Computed properties of WMoO4 (P-6m2)

This crystal was derived from WMoS4 (P-6m2; itself made from MoS2 by substitution) by replacing S by O.

rev-vdW-DF2: plane-wave DFT (VASP), gave the structure
HSE06@PBE: hybrid DFT (GPAW), at the rev-vdW-DF2 geometry

Computing times, on virtual CPUs of a shared server
Method | k-points | One run
rev-vdW-DF2 (VASP) | 12×12×3 | not given
HSE06@PBE (GPAW) | 7×7×2 | 3.9 min on 2 CPUs
One run is the wall time to compute the 6-atom cell from scratch, at fixed geometry with those k-points, plus any analysis of its bands, orbitals and charges, which differs between methods.

The HSE06@PBE k-mesh misses a band edge, which was reached by a step of 0.37 eV along the rev-vdW-DF2 bands. Spin-orbit coupling is left out of the properties listed below, though the crystal holds W.

data_WMoO4
_symmetry_space_group_name_H-M 'P-6m2'
_symmetry_Int_Tables_number 187
_cell_length_a 2.825
_cell_length_b 2.825
_cell_length_c 10.01
_cell_angle_alpha 90
_cell_angle_beta 90
_cell_angle_gamma 120
loop_
_atom_site_label
_atom_site_fract_x
_atom_site_fract_y
_atom_site_fract_z
O1 0.6667 0.3333 0.3761
O2 0.3333 0.6667 0.1221
Mo1 0.6667 0.3333 0
W1 0.3333 0.6667 0.5

Mo has 6 O at 2.04 Å; W has 6 O at 2.05 Å.

Property | rev-vdW-DF2 | HSE06@PBE
Band gap (eV) | 0.43 | 1.23
Formation energy (eV/atom) | −2.074 | n/a
Volume per atom (Å³) | 11.53 | n/a
Harmonic-mean electron mass (m_e) | 0.648 | n/a
Harmonic-mean hole mass (m_e) | 0.49 | n/a
Highest TO phonon at Γ (cm⁻¹) | 716 | n/a

In rev-vdW-DF2 the gap is indirect; the valence edge is mainly O p and W d; the conduction edge is mainly Mo d.

At 0 K, rev-vdW-DF2 finds no imaginary vibration at the zone centre.